Relaxed structures: MgNi2Si2

The outermost plane of Mg on both faces of a (100) film of MgNi2Si2 was replaced by Sc, Cd or In. The film has 30 atoms in its cell. They relaxed, at the in-plane lattice that an earlier step gave it.

A (100) film of MgNi2Si2, about 11 Å thick (on the ordered crystal's own axes), relaxed in PBEsol:
30
Lattice="9.4573 0 0 0 3.8176 0 0 0 22.5317" pbc="T T F"
Si 1.211 1.909 6.297
Si 8.246 1.909 6.297
Ni 2.283 0 6.679
Ni 7.175 0 6.679
Mg 4.729 1.909 6.692
Mg 0 0 8.255
Ni 2.362 1.909 8.374
Ni 7.096 1.909 8.374
Si 3.569 0 8.474
Si 5.889 0 8.474
Ni 2.355 0 10.349
Ni 7.102 0 10.349
Si 1.15 1.909 10.273
Si 8.307 1.909 10.273
Mg 4.729 1.909 10.362
Mg 0 0 12.17
Ni 2.373 1.909 12.182
Ni 7.084 1.909 12.182
Si 3.579 0 12.259
Si 5.879 0 12.259
Si 1.16 1.909 14.058
Si 8.297 1.909 14.058
Ni 2.367 0 14.158
Ni 7.09 0 14.158
Mg 4.729 1.909 14.277
Mg 0 0 15.84
Ni 2.446 1.909 15.853
Ni 7.011 1.909 15.853
Si 3.518 0 16.234
Si 5.94 0 16.234

A (100) film of MgNi2Si2, about 11 Å thick (on the ordered crystal's own axes), relaxed in r2SCAN:
30
Lattice="9.4573 0 0 0 3.8176 0 0 0 22.5317" pbc="T T F"
Si 1.211 1.909 6.288
Si 8.246 1.909 6.288
Ni 2.278 0 6.676
Ni 7.179 0 6.676
Mg 4.729 1.909 6.698
Mg 0 0 8.239
Ni 2.363 1.909 8.373
Ni 7.094 1.909 8.373
Si 3.571 0 8.467
Si 5.887 0 8.467
Ni 2.358 0 10.347
Ni 7.1 0 10.347
Si 1.148 1.909 10.272
Si 8.31 1.909 10.272
Mg 4.729 1.909 10.361
Mg 0 0 12.171
Ni 2.371 1.909 12.184
Ni 7.087 1.909 12.184
Si 3.581 0 12.26
Si 5.876 0 12.26
Si 1.158 1.909 14.065
Si 8.299 1.909 14.065
Ni 2.365 0 14.158
Ni 7.092 0 14.158
Mg 4.729 1.909 14.292
Mg 0 0 15.834
Ni 2.45 1.909 15.856
Ni 7.007 1.909 15.856
Si 3.517 0 16.244
Si 5.94 0 16.244

A (100) film of MgNi2Si2, about 11 Å thick (on the ordered crystal's own axes), with Sc for the outermost Mg, relaxed in PBEsol:
30
Lattice="9.4573 0 0 0 3.8176 0 0 0 22.938" pbc="T T F"
Si 1.231 1.909 6.48
Si 8.227 1.909 6.48
Ni 2.252 0 6.893
Ni 7.205 0 6.893
Sc 4.729 1.909 7.005
Mg 0 0 8.46
Si 3.556 0 8.648
Si 5.901 0 8.648
Ni 2.321 1.909 8.599
Ni 7.136 1.909 8.599
Ni 2.35 0 10.54
Ni 7.107 0 10.54
Si 1.147 1.909 10.51
Mg 4.729 1.909 10.512
Si 8.311 1.909 10.51
Mg 0 0 12.426
Si 3.582 0 12.428
Si 5.875 0 12.428
Ni 2.378 1.909 12.398
Ni 7.079 1.909 12.398
Ni 2.407 0 14.339
Ni 7.05 0 14.339
Si 1.172 1.909 14.29
Si 8.285 1.909 14.29
Mg 4.729 1.909 14.478
Sc 0 0 15.933
Ni 2.476 1.909 16.045
Ni 6.981 1.909 16.045
Si 3.498 0 16.458
Si 5.959 0 16.458

A (100) film of MgNi2Si2, about 11 Å thick (on the ordered crystal's own axes), with Sc for the outermost Mg, relaxed in r2SCAN:
30
Lattice="9.4573 0 0 0 3.8176 0 0 0 22.938" pbc="T T F"
Si 1.237 1.909 6.465
Si 8.221 1.909 6.465
Ni 2.254 0 6.884
Ni 7.204 0 6.884
Sc 4.729 1.909 6.96
Mg 0 0 8.438
Si 3.558 0 8.638
Si 5.899 0 8.638
Ni 2.318 1.909 8.596
Ni 7.14 1.909 8.596
Ni 2.355 0 10.538
Ni 7.102 0 10.538
Si 1.145 1.909 10.507
Mg 4.729 1.909 10.508
Si 8.312 1.909 10.507
Mg 0 0 12.43
Si 3.584 0 12.431
Si 5.874 0 12.431
Ni 2.373 1.909 12.4
Ni 7.084 1.909 12.4
Ni 2.411 0 14.342
Ni 7.046 0 14.342
Si 1.17 1.909 14.3
Si 8.287 1.909 14.3
Mg 4.729 1.909 14.5
Sc 0 0 15.978
Ni 2.475 1.909 16.054
Ni 6.982 1.909 16.054
Si 3.492 0 16.473
Si 5.965 0 16.473

A (100) film of MgNi2Si2, about 11 Å thick (on the ordered crystal's own axes), with Cd for the outermost Mg, relaxed in PBEsol:
30
Lattice="9.4573 0 0 0 3.8176 0 0 0 22.938" pbc="T T F"
Si 1.207 1.909 6.51
Si 8.25 1.909 6.51
Cd 4.729 1.909 6.748
Ni 2.344 0 6.834
Ni 7.113 0 6.834
Mg 0 0 8.437
Ni 2.364 1.909 8.574
Ni 7.093 1.909 8.574
Si 3.567 0 8.679
Si 5.89 0 8.679
Si 1.152 1.909 10.47
Si 8.305 1.909 10.47
Ni 2.356 0 10.553
Ni 7.102 0 10.553
Mg 4.729 1.909 10.577
Mg 0 0 12.361
Ni 2.373 1.909 12.385
Ni 7.085 1.909 12.385
Si 3.577 0 12.468
Si 5.881 0 12.468
Si 1.161 1.909 14.259
Si 8.296 1.909 14.259
Ni 2.365 0 14.364
Ni 7.093 0 14.364
Mg 4.729 1.909 14.501
Ni 2.385 1.909 16.104
Ni 7.073 1.909 16.104
Cd 0 0 16.19
Si 3.522 0 16.428
Si 5.936 0 16.428

A (100) film of MgNi2Si2, about 11 Å thick (on the ordered crystal's own axes), with Cd for the outermost Mg, relaxed in r2SCAN:
30
Lattice="9.4573 0 0 0 3.8176 0 0 0 22.938" pbc="T T F"
Si 1.206 1.909 6.504
Si 8.251 1.909 6.504
Cd 4.729 1.909 6.657
Ni 2.344 0 6.826
Ni 7.113 0 6.826
Mg 0 0 8.423
Ni 2.365 1.909 8.577
Ni 7.093 1.909 8.577
Si 3.569 0 8.671
Si 5.888 0 8.671
Ni 2.358 0 10.55
Ni 7.1 0 10.55
Si 1.149 1.909 10.471
Si 8.308 1.909 10.471
Mg 4.729 1.909 10.57
Mg 0 0 12.368
Ni 2.371 1.909 12.388
Ni 7.086 1.909 12.388
Si 3.579 0 12.467
Si 5.878 0 12.467
Si 1.16 1.909 14.267
Si 8.298 1.909 14.267
Ni 2.364 0 14.361
Ni 7.093 0 14.361
Mg 4.729 1.909 14.516
Ni 2.385 1.909 16.112
Ni 7.073 1.909 16.112
Cd 0 0 16.281
Si 3.523 0 16.434
Si 5.935 0 16.434

A (100) film of MgNi2Si2, about 11 Å thick (on the ordered crystal's own axes), with In for the outermost Mg, relaxed in PBEsol:
30
Lattice="9.4573 0 0 0 3.8176 0 0 0 22.938" pbc="T T F"
In 4.729 1.909 6.332
Si 1.197 1.909 6.539
Si 8.26 1.909 6.539
Ni 2.281 0 6.862
Ni 7.176 0 6.862
Mg 0 0 8.484
Si 3.575 0 8.648
Si 5.882 0 8.648
Ni 2.363 1.909 8.598
Ni 7.094 1.909 8.598
Ni 2.361 0 10.537
Ni 7.096 0 10.537
Si 1.153 1.909 10.491
Mg 4.729 1.909 10.543
Si 8.304 1.909 10.491
Mg 0 0 12.395
Si 3.576 0 12.447
Si 5.882 0 12.447
Ni 2.368 1.909 12.401
Ni 7.09 1.909 12.401
Ni 2.366 0 14.34
Ni 7.092 0 14.34
Si 1.153 1.909 14.29
Si 8.304 1.909 14.29
Mg 4.729 1.909 14.454
Ni 2.447 1.909 16.076
Ni 7.01 1.909 16.076
Si 3.532 0 16.399
Si 5.926 0 16.399
In 0 0 16.606

A (100) film of MgNi2Si2, about 11 Å thick (on the ordered crystal's own axes), with In for the outermost Mg, relaxed in r2SCAN:
30
Lattice="9.4573 0 0 0 3.8176 0 0 0 22.938" pbc="T T F"
In 4.729 1.909 6.215
Si 1.194 1.909 6.534
Si 8.263 1.909 6.534
Ni 2.272 0 6.862
Ni 7.185 0 6.862
Mg 0 0 8.476
Si 3.577 0 8.639
Si 5.88 0 8.639
Ni 2.365 1.909 8.598
Ni 7.093 1.909 8.598
Ni 2.363 0 10.534
Ni 7.095 0 10.534
Si 1.151 1.909 10.491
Mg 4.729 1.909 10.538
Si 8.306 1.909 10.491
Mg 0 0 12.4
Si 3.577 0 12.447
Si 5.88 0 12.447
Ni 2.366 1.909 12.404
Ni 7.091 1.909 12.404
Ni 2.364 0 14.34
Ni 7.093 0 14.34
Si 1.151 1.909 14.299
Si 8.306 1.909 14.299
Mg 4.729 1.909 14.462
Ni 2.457 1.909 16.076
Ni 7.001 1.909 16.076
Si 3.535 0 16.404
Si 5.923 0 16.404
In 0 0 16.723
